Tetragonal DyMn4Cu5Pb2 from first principles

The starting structure is that of PrCu9In2 (P4/mbm), with Pr replaced by Dy, the Cu on one of its sites replaced by Mn, and In replaced by Pb.

Method
VASP relaxed the atoms and the lattice in PBE, with PBE PAW potentials (Mn_pv, Cu, Dy_3, Pb_d), a 520 eV cutoff, Gaussian smearing of 0.1 eV and 3×3×5 k-points along the computed cell's own vectors. The spins are collinear and spin–orbit coupling is left out, so no moment has an orbital part. An atom's moment is the part within a sphere round it, so the atoms' moments needn't add up to the cell's. In a test, such moments on V to Ni lay typically 0.2 to 0.4 μB from measured ordered moments. In a test, a search of spin orders like the one below ended with antiparallel spins for three in four known antiferromagnets, and with parallel ones for seven in eight ferromagnets.

Computing times, on virtual CPUs of a shared Intel Xeon server
Method | k-points | Work | Runs | Total CPU time
PBE (VASP) | 3×3×5 | 1 cell of 24 atoms, relaxed | 9 | 7.9 h
A total includes any relaxation, mostly from another method's geometry, and further runs for band edges, spin states, other properties or references, whose cells and meshes can differ.

The 4f electrons of Dy are frozen in the core, as in Dy³⁺, so no computed moment includes theirs. By Hund's rules the free ion has 10 μB, from spin and orbit together, and a crystal's field can lower that. The PBE formation energy is against the pure elements, each relaxed by the same method, and has no fitted corrections. In a test on known compounds, such values lay typically 0.05 eV per atom from measured enthalpies, and over 0.18 in one case of ten.

Results
Property | Method and value
Net spin moment of the 24-atom cell, without the 4f electrons of Dy | PBE gives 0.00 μB
Formation energy | PBE gives 0.142 eV/atom
Volume | PBE gives 16.42 Å³ per atom

In PBE the state given has antiparallel spins that cancel, and no gap or one of under 0.1 eV. Its spins started with sizes of 4 μB on Mn. The crystal was first relaxed from a start with parallel spins, and two other patterns of signs were then tried at that geometry. The lower lay 78 meV per atom of Mn below the first state, so it was relaxed in its turn and is the one given. The first had parallel spins, with a net moment of 29.60 μB for this cell. An order that wasn't tried may lie lower. The relaxation kept the symmetry of the atoms and their starting spins. Any distortions of under 0.02 Å were then averaged out.

As the formation energy is positive, the crystal is unstable against its elements in this method.

Structure
The crystal is tetragonal (P4/mbm). Its 24-atom cell in fractional coordinates:
a, b, c = 8.684, 8.684, 5.226 Å; α, β, γ = 90°, 90°, 90°
Mn 0.196 0.0663 0.5
Mn 0.804 0.9337 0.5
Mn 0.0663 0.804 0.5
Mn 0.696 0.4337 0.5
Mn 0.9337 0.196 0.5
Mn 0.304 0.5663 0.5
Mn 0.5663 0.696 0.5
Mn 0.4337 0.304 0.5
Cu 0.5 0 0.5
Cu 0 0.5 0.5
Cu 0.6693 0.1693 0.252
Cu 0.3307 0.8307 0.748
Cu 0.3307 0.8307 0.252
Cu 0.1693 0.3307 0.252
Cu 0.1693 0.3307 0.748
Cu 0.6693 0.1693 0.748
Cu 0.8307 0.6693 0.748
Cu 0.8307 0.6693 0.252
Dy 0 0 0
Dy 0.5 0.5 0
Pb 0.1341 0.6341 0
Pb 0.8659 0.3659 0
Pb 0.6341 0.8659 0
Pb 0.3659 0.1341 0

Spin moments in μB, without the 4f electrons of Dy, in the same order of atoms:
PBE: 3.34 3.34 −3.34 3.34 −3.34 3.34 −3.34 −3.34 0.00 0.00 0.00 0.00 0.00 0.00 0.00 0.00 0.00 0.00 0.00 0.00 0.00 0.00 0.00 0.00